Relaxed structures: WMoO6

Sheets with different numbers of (010) layers were taken from layered WMoO6, stacked as in the bulk. Indices refer to the conventional cell of the ordered crystal (Pmn21). Each sheet stands free in vacuum, and its atoms and in-plane lattice relaxed.

A sheet of WMoO6 (Pmn21), 2 layers, relaxed in rev-vdW-DF2 (VASP):
16
Lattice="3.7286 0 0 0 3.8319 0 0 0 26.4486" pbc="T T F"
O 1.864 3.736 6.422
W 1.864 3.675 8.127
O 1.864 1.847 8.393
O 0 3.827 8.664
O 1.864 3.809 10.571
O 0 1.965 10.84
Mo 0 0.207 11.099
O 0 0.093 12.778
O 1.864 2.009 13.671
Mo 1.864 2.123 15.349
O 1.864 0.049 15.609
O 0 1.893 15.877
O 1.864 1.911 17.784
O 0 3.763 18.056
W 0 1.759 18.321
O 0 1.82 20.027
